Relaxed structures: In6GaAlN8

One point defect at a time was put into In6GaAlN8: N vacancy (site 4 of 8); In vacancy (site 4 of 6); In vacancy (site 6 of 6). The perfect cell has 32 atoms. Its lattice was held, and the atoms relaxed.

In6GaAlN8 (Cm), relaxed in r2SCAN:
{"group": "Cm", "cell": {"a": 12.683, "b": 3.428, "c": 11.942, "beta": 118.29}, "sites": [["Al", "2a", 0.0014, 0, 0.67], ["Ga", "2a", 0.2525, 0.5, 0.208], ["In", "2a", 0.0004, 0.5, 0.9103], ["In", "2a", 0.006, 0, 0.1696], ["In", "2a", 0.2441, 0.5, 0.7057], ["In", "2a", 0.2489, 0, 0.9622], ["In", "2a", 0.2586, 0, 0.4604], ["In", "2a", 0.4949, 0, 0.4184], ["N", "2a", 0.1726, 0, 0.757], ["N", "2a", 0.1865, 0.5, 0.5058], ["N", "2a", 0.1919, 0.5, 0.0257], ["N", "2a", 0.2017, 0, 0.2573], ["N", "2a", 0.4278, 0.5, 0.2969], ["N", "2a", 0.4394, 0.5, 0.7868], ["N", "2a", 0.4397, 0, 0.0489], ["N", "2a", 0.4538, 0, 0.577]]}

In6GaAlN8 (Cm), relaxed in PBEsol:
{"group": "Cm", "cell": {"a": 12.662, "b": 3.423, "c": 11.913, "beta": 118.25}, "sites": [["Al", "2a", 0.0012, 0, 0.6696], ["Ga", "2a", 0.2523, 0.5, 0.2081], ["In", "2a", 0.0004, 0.5, 0.9104], ["In", "2a", 0.006, 0, 0.1697], ["In", "2a", 0.2444, 0.5, 0.706], ["In", "2a", 0.249, 0, 0.9621], ["In", "2a", 0.2586, 0, 0.4604], ["In", "2a", 0.4952, 0, 0.4185], ["N", "2a", 0.1729, 0, 0.7571], ["N", "2a", 0.1867, 0.5, 0.5058], ["N", "2a", 0.1918, 0.5, 0.0254], ["N", "2a", 0.2014, 0, 0.2573], ["N", "2a", 0.4279, 0.5, 0.297], ["N", "2a", 0.4392, 0.5, 0.7871], ["N", "2a", 0.4397, 0, 0.0491], ["N", "2a", 0.4535, 0, 0.5766]]}

A neutral N vacancy (site 4 of 8) in In6GaAlN8 (Cm), 32-atom cell, spin-polarized, relaxed in r2SCAN:
31
Lattice="-6.3414 1.714 -0.0023 0 6.8561 0 -0.6777 -1.714 -10.5162" pbc="T T T"
In -4.066 1.712 -10.093
In -4.081 5.161 -10.13
In -1.171 -0.003 -9.574
In -1.194 3.436 -9.586
N -1.106 1.719 -8.29
N -1.114 5.141 -8.28
N -4.234 5.148 -7.959
N -4.217 1.702 -7.943
In -5.435 3.417 -7.424
In -5.447 6.861 -7.411
Al -2.529 1.704 -7.031
Al -2.545 5.146 -7.037
N -2.472 3.427 -6.074
N -2.425 -0.006 -6.023
N -5.859 3.391 -5.324
N -5.833 6.855 -5.307
In -0.656 3.416 -4.865
In -0.654 -0.028 -4.644
In -3.919 3.419 -4.444
In -3.893 6.845 -4.416
N -3.717 1.71 -3.135
N -3.744 5.124 -3.134
N -1.072 3.434 -2.72
Ga -2.098 1.899 -2.155
Ga -2.068 5.026 -2.195
In -5.563 1.732 -1.895
In -5.441 5.141 -1.774
N -5.323 6.899 -0.561
N -5.297 3.399 -0.54
N -2.274 1.715 -0.277
N -2.305 5.156 -0.297

A neutral N vacancy (site 4 of 8) in In6GaAlN8 (Cm), 32-atom cell, spin-polarized, relaxed in PBEsol:
31
Lattice="-6.3312 1.7113 -0.0059 0 6.8453 0 -0.6826 -1.7113 -10.4941" pbc="T T T"
In -4.069 1.709 -10.078
In -4.085 5.152 -10.108
In -1.175 -0.003 -9.556
In -1.199 3.429 -9.565
N -1.103 1.715 -8.275
N -1.113 5.134 -8.265
N -4.216 1.699 -7.932
N -4.235 5.14 -7.943
In -5.431 3.41 -7.414
In -5.444 6.851 -7.403
Al -2.528 1.702 -7.013
Al -2.544 5.139 -7.018
N -2.47 3.422 -6.058
N -2.422 -0.004 -6.006
N -5.851 3.384 -5.314
N -5.827 6.845 -5.3
In -0.656 3.41 -4.855
In -0.657 -0.028 -4.637
In -3.915 3.418 -4.435
In -3.893 6.838 -4.41
N -3.72 1.711 -3.129
N -3.733 5.123 -3.131
N -1.062 3.426 -2.715
Ga -2.096 1.893 -2.15
Ga -2.057 5.021 -2.191
In -5.565 1.724 -1.896
In -5.429 5.131 -1.776
N -5.318 6.885 -0.566
N -5.292 3.39 -0.55
N -2.272 1.709 -0.272
N -2.301 5.149 -0.294

A neutral In vacancy (site 4 of 6) in In6GaAlN8 (Cm), 32-atom cell, spin-polarized, relaxed in r2SCAN:
31
Lattice="-6.3414 1.714 -0.0023 0 6.8561 0 -0.6777 -1.714 -10.5162" pbc="T T T"
In -4.044 1.711 -10.134
In -4.025 5.152 -10.101
In -1.171 0.005 -9.578
In -1.177 3.401 -9.587
N -1.396 5.126 -8.386
N -1.103 1.704 -8.272
N -4.141 1.88 -8.016
N -4.193 5.016 -7.987
In -5.474 3.414 -7.415
Al -2.542 1.735 -7.047
Al -2.618 5.132 -6.989
N -2.489 0.012 -6.081
N -2.471 3.423 -6.025
N -5.83 3.426 -5.315
N -5.886 6.861 -5.093
In -0.689 0.038 -4.86
In -0.679 3.392 -4.84
In -3.905 3.421 -4.386
In -3.874 6.864 -4.427
N -3.735 1.706 -3.123
N -3.735 5.15 -3.141
N -1.093 0.001 -2.719
N -1.086 3.426 -2.705
Ga -2.016 1.715 -2.187
Ga -2.016 5.141 -2.2
In -5.45 1.704 -1.786
In -5.438 5.147 -1.787
N -5.294 3.425 -0.529
N -5.278 6.854 -0.516
N -2.277 1.722 -0.283
N -2.28 5.14 -0.301

A neutral In vacancy (site 4 of 6) in In6GaAlN8 (Cm), 32-atom cell, spin-polarized, relaxed in PBEsol:
31
Lattice="-6.3312 1.7113 -0.0059 0 6.8453 0 -0.6826 -1.7113 -10.4941" pbc="T T T"
In -4.046 1.71 -10.106
In -4.023 5.143 -10.084
In -1.174 0.001 -9.556
In -1.178 3.402 -9.56
N -1.4 5.121 -8.376
N -1.1 1.702 -8.257
N -4.137 1.875 -8.005
N -4.186 4.992 -7.976
In -5.469 3.386 -7.398
Al -2.546 1.733 -7.027
Al -2.604 5.124 -6.966
N -2.49 0.013 -6.06
N -2.469 3.417 -6.006
N -5.828 3.419 -5.303
N -5.887 6.854 -5.107
In -0.688 0.025 -4.848
In -0.668 3.403 -4.835
In -3.904 3.417 -4.379
In -3.903 6.856 -4.431
N -3.733 1.703 -3.12
N -3.732 5.146 -3.138
N -1.09 0.005 -2.705
N -1.084 3.421 -2.696
Ga -2.014 1.714 -2.19
Ga -2.013 5.136 -2.203
In -5.441 1.702 -1.788
In -5.431 5.142 -1.79
N -5.284 3.421 -0.532
N -5.268 6.844 -0.517
N -2.274 1.722 -0.283
N -2.274 5.131 -0.3

A neutral In vacancy (site 6 of 6) in In6GaAlN8 (Cm), 32-atom cell, spin-polarized, relaxed in r2SCAN:
31
Lattice="-6.3414 1.714 -0.0023 0 6.8561 0 -0.6777 -1.714 -10.5162" pbc="T T T"
In -4.114 5.163 -10.107
In -1.279 3.404 -9.589
In -1.262 0.015 -9.524
N -1.121 1.729 -8.263
N -1.13 5.122 -8.277
N -4.229 5.144 -7.954
N -4.265 1.711 -7.725
In -5.447 3.457 -7.454
In -5.465 6.827 -7.462
Al -2.509 1.717 -6.994
Al -2.553 5.136 -7.034
N -2.447 -0.008 -6.064
N -2.458 3.434 -6.048
N -5.828 3.434 -5.342
N -5.811 6.847 -5.344
In -0.628 -0.009 -4.854
In -0.642 3.434 -4.831
In -3.901 3.423 -4.407
In -3.881 6.857 -4.418
N -3.73 1.709 -3.133
N -3.737 5.142 -3.145
N -1.072 -0.007 -2.743
N -1.077 3.433 -2.711
Ga -2.002 1.718 -2.203
Ga -2.014 5.135 -2.221
In -5.432 1.696 -1.785
In -5.414 5.159 -1.779
N -5.48 3.426 -0.568
N -5.344 6.857 -0.499
N -2.244 1.615 -0.314
N -2.285 5.266 -0.335

A neutral In vacancy (site 6 of 6) in In6GaAlN8 (Cm), 32-atom cell, spin-polarized, relaxed in PBEsol:
31
Lattice="-6.3312 1.7113 -0.0059 0 6.8453 0 -0.6826 -1.7113 -10.4941" pbc="T T T"
In -4.106 5.134 -10.075
In -1.271 3.393 -9.556
In -1.243 0.019 -9.507
N -1.13 5.117 -8.263
N -1.115 1.722 -8.239
N -4.238 5.136 -7.934
N -4.263 1.707 -7.745
In -5.448 6.843 -7.458
In -5.429 3.423 -7.441
Al -2.542 1.714 -6.994
Al -2.557 5.13 -7.018
N -2.45 -0.01 -6.042
N -2.464 3.432 -6.033
N -5.831 3.432 -5.322
N -5.815 6.838 -5.332
In -0.636 -0.006 -4.848
In -0.654 3.431 -4.832
In -3.905 3.422 -4.405
In -3.89 6.848 -4.414
N -3.729 1.71 -3.131
N -3.737 5.137 -3.14
N -1.071 -0.005 -2.725
N -1.077 3.431 -2.709
Ga -2 1.725 -2.212
Ga -2.017 5.125 -2.215
In -5.418 1.705 -1.771
In -5.411 5.145 -1.775
N -5.459 3.427 -0.567
N -5.327 6.846 -0.501
N -2.229 1.594 -0.319
N -2.262 5.249 -0.329
